Crystal record: V2CuGa (P21/m)

The starting structure is a calculated one from the Alexandria database (agm003634428).

How was it computed?
We optimised the atoms and lattice with plane-wave r2SCAN in our DFT code, keeping the symmetry. For comparison we relaxed it with the hybrid HSE06 (our DFT code), PBEsol (our DFT code) and the machine-learned potential MACE-MPA-0.

Computing times, on virtual CPUs of a shared Intel Xeon server
Method | k-points | One run
r2SCAN (our DFT code) | 9×11×4 | 2.6 min on 1 CPU
PBEsol (our DFT code) | 9×11×4 | 2.1 min on 1 CPU
r2SCAN+D3(BJ) (our DFT code) | 9×11×4 | 1.8 min on 1 CPU
HSE06 (our DFT code) | 7×9×3 | 96 s on 4 CPUs
HSE12s (our DFT code) | 7×9×3 | 2 min on 4 CPUs
MACE-MPA-0 | n/a | under 1 s on 1 CPU
One run is the wall time to compute the 8-atom cell from scratch, at fixed geometry with those k-points, plus any analysis of its bands, orbitals and charges, which differs between methods.

r2SCAN: This metal's shear constants change too much with the k-mesh or smearing to give. HSE06 tends to make a metal's bands too wide and its moments too large, so a GGA is often nearer to measurement. The density of states is a broadened average over interpolated bands, and can be 20% or more from the value at the Fermi level itself.

Where are the atoms?
Monoclinic, P21/m (No. 11), with a = 3.983 Å, b = 3.161 Å, c = 8.370 Å, β = 92.4°
V 2e (0.011, 3/4, 0.120), 2e (0.512, 1/4, 0.125)
Cu 2e (0.458, 1/4, 0.622)
Ga 2e (0.040, 1/4, 0.369)

What does the calculation predict?
Property | r2SCAN | HSE06 | PBEsol | MACE-MPA-0
Formation energy (eV/atom) | −0.125 | −0.164 | −0.120 | −0.090
Volume per atom (Å³) | 13.16 | 13.20 | 12.96 | 13.35
Bulk modulus (GPa) | 160 | n/a | 163 | 131
Density of states within 0.4 eV of E_F (states/eV per atom) | 0.62 | 0.37 | 0.69 | n/a
Shear modulus (GPa) | n/a | n/a | 62 | 49
Debye temperature from elasticity (K) | n/a | n/a | 409 | 364

It has no band gap in r2SCAN, and the states at the Fermi level are mainly V d. It has none in HSE06 either. VdW-DF2 in the program VASP disagrees on the volume per atom, giving 14.55 Å³.

What is known of its stability?
At 0 K, PBEsol finds no imaginary vibration at the zone centre. The hybrid HSE12s in our DFT code relaxes the crystal into a higher symmetry, or very nearly so.